Relaxed structures: CdHg4Se5

In CdHg4Se5, every Cd atom was replaced by Zn or Pb. Each began in the structure of CdHg4Se5, and the atoms and the lattice relaxed within its symmetry.

CdHg4Se5 (I-4m2), relaxed in PBEsol (our DFT code):
{"group": "I-4m2", "cell": {"a": 4.338, "c": 30.497}, "sites": [["Cd", "2a", 0, 0, 0], ["Hg", "4e", 0, 0, 0.1998], ["Hg", "4e", 0, 0, 0.4006], ["Se", "2c", 0, 0.5, 0.25], ["Se", "4f", 0, 0.5, 0.0491], ["Se", "4f", 0, 0.5, 0.6496]]}

CdHg4Se5 (I-4m2), relaxed in optPBE-vdW (VASP):
{"group": "I-4m2", "cell": {"a": 4.455, "c": 31.326}, "sites": [["Cd", "2a", 0, 0, 0], ["Hg", "4e", 0, 0, 0.1997], ["Hg", "4e", 0, 0, 0.4008], ["Se", "2c", 0, 0.5, 0.25], ["Se", "4f", 0, 0.5, 0.0487], ["Se", "4f", 0, 0.5, 0.6494]]}

CdHg4Se5 (I-4m2), relaxed in r2SCAN (our DFT code):
{"group": "I-4m2", "cell": {"a": 4.373, "c": 30.769}, "sites": [["Cd", "2a", 0, 0, 0], ["Hg", "4e", 0, 0, 0.1998], ["Hg", "4e", 0, 0, 0.4006], ["Se", "2c", 0, 0.5, 0.25], ["Se", "4f", 0, 0.5, 0.0491], ["Se", "4f", 0, 0.5, 0.6496]]}

ZnHg4Se5 (I-4m2), relaxed in PBEsol (our DFT code):
{"group": "I-4m2", "cell": {"a": 4.253, "c": 30.337}, "sites": [["Hg", "4e", 0, 0, 0.198], ["Hg", "4e", 0, 0, 0.4058], ["Se", "2c", 0, 0.5, 0.25], ["Se", "4f", 0, 0.5, 0.042], ["Se", "4f", 0, 0.5, 0.6461], ["Zn", "2a", 0, 0, 0]]}

ZnHg4Se5 (I-4m2), relaxed in optPBE-vdW (VASP):
{"group": "I-4m2", "cell": {"a": 4.36, "c": 31.26}, "sites": [["Hg", "4e", 0, 0, 0.198], ["Hg", "4e", 0, 0, 0.406], ["Se", "2c", 0, 0.5, 0.25], ["Se", "4f", 0, 0.5, 0.0417], ["Se", "4f", 0, 0.5, 0.646], ["Zn", "2a", 0, 0, 0]]}

ZnHg4Se5 (I-4m2), held on the lattice of CdHg4Se5, relaxed in PBEsol (our DFT code):
{"group": "I-4m2", "cell": {"a": 4.338, "c": 30.497}, "sites": [["Hg", "4e", 0, 0, 0.1981], ["Hg", "4e", 0, 0, 0.4057], ["Se", "2c", 0, 0.5, 0.25], ["Se", "4f", 0, 0.5, 0.0422], ["Se", "4f", 0, 0.5, 0.6462], ["Zn", "2a", 0, 0, 0]]}

ZnHg4Se5 (I-4m2), held on the lattice of CdHg4Se5, relaxed in r2SCAN (our DFT code):
{"group": "I-4m2", "cell": {"a": 4.373, "c": 30.767}, "sites": [["Hg", "4e", 0, 0, 0.198], ["Hg", "4e", 0, 0, 0.4059], ["Se", "2c", 0, 0.5, 0.25], ["Se", "4f", 0, 0.5, 0.0419], ["Se", "4f", 0, 0.5, 0.6461], ["Zn", "2a", 0, 0, 0]]}
